Relaxed structures: HgS

In HgS, every Hg atom was replaced by Mg, Zn or Cd. Each began in the structure of HgS, and the atoms and the lattice relaxed within its symmetry.

HgS (P3221), relaxed in rev-vdW-DF2 (VASP):
{"group": "P3_221", "cell": {"a": 4.186, "c": 9.546}, "sites": [["Hg", "3b", 0, 0.7121, "5/6"], ["S", "3a", 0, 0.5014, "1/3"]]}

HgS (P3221), relaxed in r2SCAN+rVV10 (VASP):
{"group": "P3_221", "cell": {"a": 4.176, "c": 9.553}, "sites": [["Hg", "3b", 0, 0.7222, "5/6"], ["S", "3a", 0, 0.4927, "1/3"]]}

MgS (Fm-3m), relaxed in rev-vdW-DF2 (VASP):
{"group": "Fm-3m", "cell": {"a": 5.197}, "sites": [["Mg", "4b", 0, 0, 0.5], ["S", "4a", 0, 0, 0]]}

ZnS (P6222), relaxed in rev-vdW-DF2 (VASP) (doubtful):
{"group": "P6_222", "cell": {"a": 3.778, "c": 8.698}, "sites": [["S", "3d", 0, 0.5, "1/6"], ["Zn", "3c", 0, 0.5, "2/3"]]}

ZnS (P6222), relaxed in LDA (CP2K):
{"group": "P6_222", "cell": {"a": 3.714, "c": 8.502}, "sites": [["S", "3d", 0, 0.5, "1/6"], ["Zn", "3c", 0, 0.5, "2/3"]]}

CdS (P3221), relaxed in rev-vdW-DF2 (VASP) (doubtful):
{"group": "P3_221", "cell": {"a": 3.922, "c": 9.512}, "sites": [["Cd", "3b", 0, 0.6421, "5/6"], ["S", "3a", 0, 0.5905, "1/3"]]}

CdS (P3221), relaxed in LDA (CP2K):
{"group": "P3_221", "cell": {"a": 3.853, "c": 9.353}, "sites": [["Cd", "3b", 0, 0.6491, "5/6"], ["S", "3a", 0, 0.6007, "1/3"]]}

CdS (P3221), held on the lattice of HgS, relaxed in rev-vdW-DF2 (VASP):
{"group": "P3_221", "cell": {"a": 4.186, "c": 9.546}, "sites": [["Cd", "3b", 0, 0.5044, "5/6"], ["S", "3a", 0, 0.5017, "1/3"]]}

CdS (P3221), held on the lattice of HgS, relaxed in LDA (CP2K):
{"group": "P3_221", "cell": {"a": 4.047, "c": 9.284}, "sites": [["Cd", "3b", 0, 0.5103, "5/6"], ["S", "3a", 0, 0.506, "1/3"]]}
